Relaxed structures: InGa2AlSb4

One point defect at a time was put into strained InGa2AlSb4: Ga vacancy (site 2 of 2); Sb vacancy (next to 2 Ga and 2 In); Ga-on-Sb antisite (next to 2 Al and 2 Ga). The perfect cell has 32 atoms. Its lattice was held, and the atoms relaxed.

A neutral Ga vacancy (site 2 of 2) in InGa2AlSb4 (Pmm2), under -1.6% of biaxial strain in the (001) plane ({001} on the underlying tetragonal axes), 32-atom cell, relaxed in PBEsol:
{"group": "Fmm2", "cell": {"a": 8.675, "b": 17.334, "c": 25.236}, "sites": [["Al", "4a", 0, 0, 0.4962], ["Al", "4a", 0, 0, 0.9959], ["Al", "8c", 0, 0.2494, 0.4955], ["Ga", "4a", 0, 0, 0.7582], ["Ga", "8c", 0, 0.2452, 0.2509], ["Ga", "16e", 0.25, 0.1208, 0.3713], ["In", "16e", 0.2339, 0.1247, 0.1289], ["Sb", "8b", 0.25, 0.25, 0.0578], ["Sb", "8b", 0.25, 0.25, 0.3135], ["Sb", "8c", 0, 0.1037, 0.2062], ["Sb", "8c", 0, 0.1242, 0.9331], ["Sb", "8c", 0, 0.1245, 0.4333], ["Sb", "8c", 0, 0.1247, 0.6939], ["Sb", "8d", 0.2227, 0, 0.3058], ["Sb", "8d", 0.2491, 0, 0.0574]]}

A neutral Sb vacancy (next to 2 Ga and 2 In) in InGa2AlSb4 (Pmm2), under -1.6% of biaxial strain in the (001) plane ({001} on the underlying tetragonal axes), 32-atom cell, relaxed in PBEsol:
{"group": "Fmm2", "cell": {"a": 8.675, "b": 17.334, "c": 25.236}, "sites": [["Al", "8c", 0, 0.1213, 0.3746], ["Al", "8c", 0, 0.1249, 0.8715], ["Ga", "8b", 0.25, 0.25, 0.2499], ["Ga", "8c", 0, 0.1193, 0.6234], ["Ga", "8c", 0, 0.1431, 0.1325], ["Ga", "8d", 0.2486, 0, 0.2491], ["In", "8b", 0.25, 0.25, 0.4922], ["In", "8d", 0.1791, 0, 0.0174], ["Sb", "4a", 0, 0, 0.3096], ["Sb", "4a", 0, 0, 0.5578], ["Sb", "4a", 0, 0, 0.8085], ["Sb", "8c", 0, 0.2462, 0.5627], ["Sb", "8c", 0, 0.2478, 0.3115], ["Sb", "16e", 0.2446, 0.1242, 0.6872], ["Sb", "16e", 0.2457, 0.1136, 0.9341]]}

A neutral Ga-on-Sb antisite (next to 2 Al and 2 Ga) in InGa2AlSb4 (Pmm2), under -1.6% of biaxial strain in the (001) plane ({001} on the underlying tetragonal axes), 32-atom cell, relaxed in PBEsol:
{"group": "Fmm2", "cell": {"a": 8.675, "b": 17.334, "c": 25.236}, "sites": [["Al", "8c", 0, 0.118, 0.8682], ["Al", "8c", 0, 0.124, 0.3702], ["Ga", "4a", 0, 0, 0.8106], ["Ga", "8b", 0.25, 0.25, 0.2493], ["Ga", "8c", 0, 0.1244, 0.1293], ["Ga", "8c", 0, 0.1256, 0.6301], ["Ga", "8d", 0.2311, 0, 0.7534], ["In", "8b", 0.25, 0.25, 0.0004], ["In", "8d", 0.2478, 0, 0.4997], ["Sb", "4a", 0, 0, 0.0688], ["Sb", "4a", 0, 0, 0.3071], ["Sb", "4a", 0, 0, 0.5701], ["Sb", "8c", 0, 0.2483, 0.81], ["Sb", "8c", 0, 0.2499, 0.0696], ["Sb", "16e", 0.2482, 0.1254, 0.9304], ["Sb", "16e", 0.2493, 0.1232, 0.1904]]}
